EuSmCo5Zn2 (R-3m)

The starting structure is that of Sm2Co5Ga2 (R-3m), with the Sm on one of its sites replaced by Eu, and Ga replaced by Zn.

Method
VASP relaxed the atoms and the lattice in PBE+U, with PBE PAW potentials (Co, Zn, Sm_3, Eu), a 520 eV cutoff, Gaussian smearing of 0.1 eV, U = 6 eV on Eu f and 6×6×6 k-points along the computed cell's own vectors. The spins are collinear and spin–orbit coupling is left out, so no moment has an orbital part. An atom's moment is the part within a sphere round it, so the atoms' moments needn't add up to the cell's. In a test, such moments on V to Ni lay typically 0.2 to 0.4 μB from measured ordered moments. In a test, a search of spin orders like the one below ended with antiparallel spins for three in four known antiferromagnets, and with parallel ones for seven in eight ferromagnets.

Computing times, on virtual CPUs of a shared Intel Xeon server
Method | k-points | Work | Runs | Total CPU time
PBE+U (VASP) | 6×6×6 | 1 cell of 18 atoms, relaxed | 6 | 78 h
A total includes any relaxation, mostly from another method's geometry, and further runs for band edges, spin states, other properties or references, whose cells and meshes can differ.

The 4f electrons of Sm are frozen in the core, as in Sm³⁺, so no computed moment includes theirs. By Hund's rules the free ion has 0.71 μB, from spin and orbit together, and a crystal's field can lower that. The PBE+U formation energy is against the pure elements, each relaxed by the same method, and has no fitted corrections. In a test on known compounds, such values lay typically 0.05 eV per atom from measured enthalpies, and over 0.18 in one case of ten. It doesn't show whether the crystal is stable against other compounds.

Structure
The crystal is trigonal, R-3m (No. 166, hexagonal axes), with a = 5.142 Å, c = 36.965 Å. These and the sites are of the conventional cell, and the computed one has 18 atoms.

Element | Site | Position | Spin moment in PBE+U, without the 4f electrons of Sm (μB)
Co | 3b | 0, 0, 1/2 | −1.22
Co | 9e | 0, 1/2, 0 | −1.40
Co | 18h | 0.0009, 0.5005, 0.1122 | −1.20
Zn | 6c | 0, 0, 0.2766 | 0.05
Zn | 6c | 0, 0, 0.3899 | 0.05
Sm | 6c | 0, 0, 0.1472 | 0.23
Eu | 6c | 0, 0, 0.0505 | 6.77

Results
Net spin moment of the 18-atom cell, without the 4f electrons of Sm: PBE+U gives 3.32 μB
Formation energy: PBE+U gives −0.061 eV/atom
Volume: PBE+U gives 15.67 Å³ per atom

In PBE+U the state given has antiparallel spins that don't cancel, and no gap or one of under 0.1 eV. Its spins started with sizes of 2.5 μB on Co and 7 μB on Eu. The crystal was first relaxed from a start with the spin of Eu opposed to those of the 3d metals, and two other patterns of signs were then tried at that geometry. The first state is the one given. The nearest other had parallel spins, with a net moment of 24.80 μB for this cell, and lay 23 meV per atom of Co or Eu above it. An order that wasn't tried may lie lower. The relaxation kept the symmetry of the atoms and their starting spins. Any distortions of under 0.02 Å were then averaged out.